Relaxed structures: K2HN3C3O3

In K2HN3C3O3, one C atom in 6 (site 2 of 2) was replaced by Si or As. All runs used one cell of 24 atoms, in which the atoms and the lattice relaxed.

K2HN3C3O3 (Cmcm), relaxed in HSE06 (VASP):
{"group": "Cmcm", "cell": {"a": 13.166, "b": 6.627, "c": 7.046}, "sites": [["C", "4c", 0, 0.243, 0.25], ["C", "8g", 0.0916, 0.4613, 0.75], ["H", "4c", 0, 0.2085, 0.75], ["K", "8e", 0.1773, 0, 0], ["N", "4c", 0, 0.3625, 0.75], ["N", "8g", 0.0916, 0.3373, 0.25], ["O", "4c", 0, 0.0509, 0.25], ["O", "8g", 0.1714, 0.3565, 0.75]]}

K2HN3C3O3 (Cmcm), relaxed in PBEsol (VASP):
{"group": "Cmcm", "cell": {"a": 13.116, "b": 6.59, "c": 6.859}, "sites": [["C", "4c", 0, 0.2412, 0.25], ["C", "8g", 0.0924, 0.4602, 0.75], ["H", "4c", 0, 0.2026, 0.75], ["K", "8e", 0.1774, 0, 0], ["N", "4c", 0, 0.3605, 0.75], ["N", "8g", 0.0924, 0.336, 0.25], ["O", "4c", 0, 0.0462, 0.25], ["O", "8g", 0.1732, 0.3541, 0.75]]}

K2HN3C3O3 (Cmcm), relaxed in r2SCAN (VASP):
{"group": "Cmcm", "cell": {"a": 13.102, "b": 6.623, "c": 6.809}, "sites": [["C", "4c", 0, 0.2456, 0.25], ["C", "8g", 0.0925, 0.4578, 0.75], ["H", "4c", 0, 0.2042, 0.75], ["K", "8e", 0.1772, 0, 0], ["N", "4c", 0, 0.3587, 0.75], ["N", "8g", 0.0927, 0.3398, 0.25], ["O", "4c", 0, 0.0523, 0.25], ["O", "8g", 0.1728, 0.352, 0.75]]}

K2HN3C3O3 (Cmcm), relaxed in SCAN+rVV10 (VASP):
{"group": "Cmcm", "cell": {"a": 13.01, "b": 6.582, "c": 6.654}, "sites": [["C", "4c", 0, 0.249, 0.25], ["C", "8g", 0.0928, 0.4535, 0.75], ["H", "4c", 0, 0.1983, 0.75], ["K", "8e", 0.1777, 0, 0], ["N", "4c", 0, 0.3539, 0.75], ["N", "8g", 0.093, 0.3434, 0.25], ["O", "4c", 0, 0.0551, 0.25], ["O", "8g", 0.1734, 0.3473, 0.75]]}

K2HN3C3O3 (Cmcm), relaxed in LDA (SIESTA):
{"group": "Cmcm", "cell": {"a": 12.862, "b": 6.516, "c": 6.472}, "sites": [["C", "4c", 0, 0.2443, 0.75], ["C", "8g", 0.0944, 0.4529, 0.25], ["H", "4c", 0, 0.1891, 0.25], ["K", "8e", 0.1779, 0, 0], ["N", "4c", 0, 0.3523, 0.25], ["N", "8g", 0.0951, 0.3393, 0.75], ["O", "4c", 0, 0.0467, 0.75], ["O", "8g", 0.1767, 0.3448, 0.25]]}

Si substituting for C (site 2 of 2) in K2HN3C3O3 (Cmcm), 1 in 6, relaxed in HSE06 (VASP):
24
Lattice="0.1451 6.7304 0 0 0 7.0309 6.754 -3.2211 0" pbc="T T T"
K 2.48 0.035 0.008
O 6.478 -2.942 1.758
C 6.65 -1.68 1.758
N 5.501 -0.939 1.758
C 5.48 0.398 1.758
O 4.397 1.047 1.758
N 6.651 1.134 1.758
N 1.178 1.989 1.758
H 6.556 2.152 1.758
Si 1.394 3.609 1.758
O 2.693 4.437 1.758
K 2.48 0.035 3.507
K 4.573 3.496 3.564
O 4.613 -0.735 5.273
C 5.676 -0.061 5.273
N 5.713 1.275 5.273
H 0.099 1.458 5.273
O 2.385 2.4 5.273
N 0.121 2.477 5.273
C 1.344 3.108 5.273
N 1.372 4.446 5.273
C 0.176 5.104 5.273
O 0.204 6.374 5.273
K 4.573 3.496 6.982

Si substituting for C (site 2 of 2) in K2HN3C3O3 (Cmcm), 1 in 6, relaxed in PBEsol (VASP):
24
Lattice="0.1459 6.6929 0 0 0 6.8391 6.7222 -3.2017 0" pbc="T T T"
K 2.471 0.031 0.004
O 6.437 -2.935 1.71
C 6.614 -1.661 1.71
N 5.462 -0.92 1.71
C 5.444 0.424 1.71
O 4.351 1.08 1.71
N 6.618 1.159 1.71
N 1.186 1.974 1.71
H 6.537 2.199 1.71
Si 1.402 3.609 1.71
O 2.714 4.447 1.71
K 2.471 0.031 3.415
K 4.543 3.47 3.473
O 4.568 -0.759 5.129
C 5.641 -0.082 5.129
N 5.677 1.263 5.129
H 0.1 1.395 5.129
N 0.123 2.433 5.129
O 2.403 2.357 5.129
C 1.35 3.067 5.129
N 1.38 4.415 5.129
C 0.177 5.073 5.129
O 0.206 6.356 5.129
K 4.543 3.47 6.786

Si substituting for C (site 2 of 2) in K2HN3C3O3 (Cmcm), 1 in 6, relaxed in r2SCAN (VASP):
24
Lattice="0.1591 6.7233 0 0 0 6.8005 6.7003 -3.2025 0" pbc="T T T"
K 2.442 0.036 0.006
O 6.48 -2.907 1.7
C 6.626 -1.634 1.7
N 5.458 -0.913 1.7
C 5.426 0.43 1.7
O 4.335 1.078 1.7
N 6.594 1.18 1.7
N 1.206 2.033 1.7
H 6.487 2.197 1.7
Si 1.403 3.657 1.7
O 2.699 4.497 1.7
K 2.442 0.036 3.395
K 4.546 3.504 3.453
O 4.561 -0.76 5.1
C 5.626 -0.08 5.1
N 5.659 1.262 5.1
H 0.108 1.417 5.1
N 0.13 2.438 5.1
O 2.405 2.363 5.1
C 1.357 3.072 5.1
N 1.387 4.417 5.1
C 0.181 5.072 5.1
O 0.209 6.35 5.1
K 4.546 3.504 6.748

Si substituting for C (site 2 of 2) in K2HN3C3O3 (Cmcm), 1 in 6, relaxed in SCAN+rVV10 (VASP):
24
Lattice="0.1601 6.684 0 0 0 6.6434 6.6494 -3.1815 0" pbc="T T T"
K 2.422 0.042 0
O 6.46 -2.873 1.661
C 6.594 -1.601 1.661
N 5.425 -0.89 1.661
C 5.385 0.448 1.661
O 4.294 1.09 1.661
N 6.543 1.204 1.661
N 1.217 2.05 1.661
H 6.434 2.222 1.661
Si 1.405 3.672 1.661
O 2.696 4.513 1.661
K 2.422 0.042 3.322
K 4.506 3.481 3.375
O 4.513 -0.788 4.983
C 5.574 -0.107 4.983
N 5.603 1.232 4.983
H 0.106 1.372 4.983
O 2.395 2.327 4.983
N 0.127 2.395 4.983
C 1.348 3.03 4.983
N 1.375 4.371 4.983
C 0.17 5.021 4.983
O 0.197 6.296 4.983
K 4.506 3.481 6.59

Si substituting for C (site 2 of 2) in K2HN3C3O3 (Cmcm), 1 in 6, relaxed in LDA (SIESTA):
24
Lattice="0.154 6.6165 0 0 0 6.4377 6.5623 -3.1535 0" pbc="T T T"
K 2.404 0.03 0.003
O 6.329 -2.868 1.609
C 6.48 -1.587 1.609
N 5.306 -0.867 1.609
C 5.293 0.489 1.609
O 4.2 1.151 1.609
N 6.469 1.219 1.609
N 1.213 2.011 1.609
H 6.397 2.281 1.609
Si 1.405 3.64 1.609
O 2.703 4.487 1.609
K 2.404 0.03 3.216
K 4.426 3.427 3.281
O 4.409 -0.821 4.828
C 5.48 -0.137 4.828
N 5.505 1.22 4.828
H 0.103 1.27 4.828
N 0.126 2.333 4.828
O 2.412 2.268 4.828
C 1.353 2.971 4.828
N 1.386 4.331 4.828
C 0.17 4.982 4.828
O 0.197 6.269 4.828
K 4.426 3.427 6.375

As substituting for C (site 2 of 2) in K2HN3C3O3 (Cmcm), 1 in 6, spin-polarized, relaxed in HSE06 (VASP):
24
Lattice="0.1526 6.6811 -0.1339 -0.1688 -0.1364 7.2666 6.7442 -3.1935 -0.097" pbc="T T T"
K 4.674 3.449 -0.12
As 1.292 3.542 1.161
N 5.408 -0.936 1.683
C 5.398 0.4 1.741
O 4.315 1.056 1.736
N 1.079 1.848 1.683
O 2.665 4.333 1.707
C 6.536 -1.695 1.824
N 6.575 1.103 1.846
H 6.518 2.127 1.861
O 6.348 -2.898 2.202
K 2.336 -0.07 3.501
K 4.332 3.332 3.63
O 4.483 -0.816 5.295
C 5.549 -0.145 5.268
N 5.587 1.189 5.35
H -0.022 1.35 5.291
O 2.259 2.289 5.252
N -0.001 2.37 5.26
C 1.22 3.002 5.26
N 1.252 4.339 5.302
C 0.061 4.991 5.42
O 0.089 6.256 5.549
K 2.43 -0.09 7.088

As substituting for C (site 2 of 2) in K2HN3C3O3 (Cmcm), 1 in 6, spin-polarized, relaxed in PBEsol (VASP):
24
Lattice="0.1512 6.5932 -0.1039 -0.2088 -0.1043 7.1193 6.7215 -3.1538 -0.1459" pbc="T T T"
K 4.668 3.402 -0.112
As 1.282 3.543 1.056
N 5.375 -0.895 1.604
N 1.066 1.817 1.611
O 2.681 4.325 1.627
C 5.369 0.449 1.681
O 4.274 1.108 1.696
C 6.509 -1.649 1.772
N 6.554 1.14 1.781
H 6.515 2.187 1.837
O 6.322 -2.831 2.255
K 2.326 -0.066 3.41
K 4.253 3.294 3.558
C 5.483 -0.166 5.114
O 2.235 2.236 5.123
N -0.04 2.31 5.128
C 1.184 2.948 5.131
O 4.41 -0.842 5.151
N 5.518 1.176 5.217
H -0.057 1.269 5.17
N 1.215 4.295 5.183
C 0.019 4.942 5.341
O 0.047 6.211 5.525
K 2.406 -0.066 6.93

As substituting for C (site 2 of 2) in K2HN3C3O3 (Cmcm), 1 in 6, spin-polarized, relaxed in r2SCAN (VASP):
24
Lattice="0.1685 6.6582 -0.0886 -0.2171 -0.0896 7.0855 6.6726 -3.1667 -0.1611" pbc="T T T"
K 4.639 3.446 -0.139
As 1.248 3.607 1.103
N 5.305 -0.868 1.616
N 1.053 1.883 1.598
O 2.649 4.379 1.632
C 6.447 -1.624 1.732
C 5.306 0.47 1.716
O 4.224 1.139 1.725
N 6.495 1.157 1.855
H 6.437 2.183 1.871
O 6.275 -2.827 2.142
K 2.279 -0.057 3.416
K 4.257 3.369 3.544
O 4.396 -0.815 5.138
C 5.462 -0.137 5.083
H -0.037 1.33 5.109
O 2.251 2.267 5.101
N -0.016 2.352 5.079
C 1.209 2.985 5.092
N 1.247 4.328 5.133
N 5.501 1.201 5.192
C 0.051 4.978 5.29
O 0.081 6.247 5.436
K 2.38 -0.054 6.92

As substituting for C (site 2 of 2) in K2HN3C3O3 (Cmcm), 1 in 6, spin-polarized, relaxed in SCAN+rVV10 (VASP):
24
Lattice="0.1802 6.6097 -0.061 -0.2337 -0.0615 6.9348 6.6097 -3.1312 -0.1876" pbc="T T T"
K 4.595 3.424 -0.143
As 1.223 3.621 1.063
N 1.031 1.885 1.545
N 5.233 -0.815 1.566
O 2.632 4.383 1.587
C 6.368 -1.573 1.67
C 5.242 0.519 1.686
O 4.163 1.189 1.701
N 6.429 1.193 1.839
H 6.379 2.221 1.865
O 6.198 -2.77 2.085
K 2.253 -0.048 3.34
K 4.203 3.377 3.48
O 4.35 -0.81 5.026
C 5.412 -0.132 4.961
H -0.031 1.301 4.99
O 2.248 2.241 4.993
N -0.011 2.326 4.96
C 1.209 2.958 4.977
N 1.25 4.298 5.015
N 5.451 1.201 5.083
C 0.057 4.943 5.188
O 0.088 6.209 5.335
K 2.355 -0.025 6.769

As substituting for C (site 2 of 2) in K2HN3C3O3 (Cmcm), 1 in 6, spin-polarized, relaxed in LDA (SIESTA):
24
Lattice="0.169 6.4804 -0.0792 -0.2737 -0.0807 6.7783 6.5447 -3.0795 -0.2148" pbc="T T T"
K 4.561 3.35 -0.16
As 1.223 3.521 0.944
N 5.154 -0.817 1.528
N 1.033 1.792 1.528
O 2.644 4.319 1.461
C 5.179 0.539 1.597
O 4.09 1.216 1.629
C 6.298 -1.576 1.67
N 6.38 1.206 1.673
H 6.366 2.283 1.746
O 6.115 -2.749 2.183
K 2.259 -0.068 3.23
K 4.068 3.28 3.37
C 5.286 -0.184 4.794
N -0.065 2.223 4.817
C 1.157 2.861 4.831
O 4.217 -0.869 4.882
H -0.083 1.154 4.877
N 5.314 1.168 4.909
O 2.211 2.148 4.869
N 1.199 4.222 4.86
C -0.005 4.861 5.056
O 0.026 6.129 5.268
K 2.308 -0.053 6.594
